Crystal record: Cu2CdSiS4 (Ama2)

Cu2CdSiS4 was modelled from Cu2CdSiS4 (I-42m) by rearranging the Si and Cu atoms into a pattern of space group Ama2.

Method
r2SCAN: meta-GGA DFT (our DFT code), gave the structure
PBEsol: plane-wave DFT (our DFT code), relaxed for itself
PET-OMat-S: machine-learned potential, relaxed for itself

Computing times, on virtual CPUs of a shared AMD EPYC server
Method | k-points | One run
r2SCAN (our DFT code) | 5×5×4 | 3.5 min on 1 CPU
r2SCAN (GPAW) | 5×5×4 | not given
PBEsol (our DFT code) | 5×5×4 | 2.3 min on 1 CPU
r2SCAN+SOC (our DFT code) | 5×5×4 | 1.9 min on 4 CPUs
HSE06 (our DFT code) | 5×5×4 | 2.1 min on 8 CPUs
PET-OMat-S | n/a | under 1 s on 1 CPU
One run is the wall time to compute the 16-atom cell from scratch, at fixed geometry with those k-points, plus any analysis of its bands, orbitals and charges, which differs between methods.

The formation energy's elemental references include the S8 molecule. The density of states is a broadened average over interpolated bands, and can be 20% or more from the value at the Fermi level itself.

Structure
data_Cu2CdSiS4
_symmetry_space_group_name_H-M 'Ama2'
_symmetry_Int_Tables_number 40
_cell_length_a 7.53
_cell_length_b 7.473
_cell_length_c 11.349
_cell_angle_alpha 90
_cell_angle_beta 90
_cell_angle_gamma 90
loop_
_atom_site_label
_atom_site_fract_x
_atom_site_fract_y
_atom_site_fract_z
Cu1 0.25 0.1869 0.275
S1 0.25 0.4933 0.098
S2 0.25 0.031 0.1117
S3 0.0108 0.2434 0.3883
Si1 0 0 0.4877
Cu2 0 0 0.0084
Cd1 0.75 0.225 0.2425

Properties
Property | Method and value
Formation energy (eV/atom) | r2SCAN gives −0.499, PBEsol gives −0.413, PET-OMat-S gives −0.379
Volume per atom (Å³) | r2SCAN gives 19.96, PBEsol gives 19.34, PET-OMat-S gives 20.54
Bulk modulus (GPa) | PET-OMat-S gives 52
Density of states within 0.4 eV of E_F (states/eV per atom) | r2SCAN gives 0.21, PBEsol gives 0.24

It has no band gap in r2SCAN, and the states at the Fermi level are mainly S p and Cu d.

Experiment
A sample of this composition has been made, with a cell that fits Pmn21 (Treece et al., 2023).

Stability
At 0 K, PET-OMat-S finds no imaginary vibration in a supercell of 64 atoms. In r2SCAN another ordering, of space group I-42m, lies 160 meV/atom lower.